Relaxed structures: GaAlN2

Hydrostatic pressure was applied to GaAlN2. The atoms and the lattice relaxed at each pressure.

GaAlN2 (R-3m), relaxed in mBEEF (VASP):
{"group": "R-3m", "cell": {"a": 2.913, "c": 14.24}, "sites": [["Al", "3b", 0, 0, 0.5], ["Ga", "3a", 0, 0, 0], ["N", "6c", 0, 0, 0.2462]]}

GaAlN2 (R-3m), at 1.5 GPa, relaxed in r2SCAN (VASP):
{"group": "R-3m", "cell": {"a": 2.916, "c": 14.294}, "sites": [["Al", "3b", 0, 0, 0.5], ["Ga", "3a", 0, 0, 0], ["N", "6c", 0, 0, 0.2464]]}

GaAlN2 (R-3m), at 1.5 GPa, relaxed in PBEsol (VASP):
{"group": "R-3m", "cell": {"a": 2.92, "c": 14.303}, "sites": [["Al", "3b", 0, 0, 0.5], ["Ga", "3a", 0, 0, 0], ["N", "6c", 0, 0, 0.2465]]}

GaAlN2 (R-3m), at 1.5 GPa, relaxed in mBEEF (VASP):
{"group": "R-3m", "cell": {"a": 2.907, "c": 14.21}, "sites": [["Al", "3b", 0, 0, 0.5], ["Ga", "3a", 0, 0, 0], ["N", "6c", 0, 0, 0.2462]]}

GaAlN2 (R-3m), at 3 GPa, relaxed in r2SCAN (VASP):
{"group": "R-3m", "cell": {"a": 2.911, "c": 14.268}, "sites": [["Al", "3b", 0, 0, 0.5], ["Ga", "3a", 0, 0, 0], ["N", "6c", 0, 0, 0.2464]]}

GaAlN2 (R-3m), at 3 GPa, relaxed in mBEEF (VASP):
{"group": "R-3m", "cell": {"a": 2.901, "c": 14.184}, "sites": [["Al", "3b", 0, 0, 0.5], ["Ga", "3a", 0, 0, 0], ["N", "6c", 0, 0, 0.2462]]}

GaAlN2 (R-3m), at 4.5 GPa, relaxed in r2SCAN (VASP):
{"group": "R-3m", "cell": {"a": 2.905, "c": 14.242}, "sites": [["Al", "3b", 0, 0, 0.5], ["Ga", "3a", 0, 0, 0], ["N", "6c", 0, 0, 0.2464]]}

GaAlN2 (R-3m), at 4.5 GPa, relaxed in PBEsol (VASP):
{"group": "R-3m", "cell": {"a": 2.908, "c": 14.248}, "sites": [["Al", "3b", 0, 0, 0.5], ["Ga", "3a", 0, 0, 0], ["N", "6c", 0, 0, 0.2465]]}

GaAlN2 (R-3m), at 4.5 GPa, relaxed in mBEEF (VASP):
{"group": "R-3m", "cell": {"a": 2.895, "c": 14.16}, "sites": [["Al", "3b", 0, 0, 0.5], ["Ga", "3a", 0, 0, 0], ["N", "6c", 0, 0, 0.2462]]}

GaAlN2 (R-3m), at 6 GPa, relaxed in r2SCAN (VASP):
{"group": "R-3m", "cell": {"a": 2.9, "c": 14.217}, "sites": [["Al", "3b", 0, 0, 0.5], ["Ga", "3a", 0, 0, 0], ["N", "6c", 0, 0, 0.2464]]}

GaAlN2 (R-3m), at 6 GPa, relaxed in mBEEF (VASP):
{"group": "R-3m", "cell": {"a": 2.889, "c": 14.136}, "sites": [["Al", "3b", 0, 0, 0.5], ["Ga", "3a", 0, 0, 0], ["N", "6c", 0, 0, 0.2462]]}
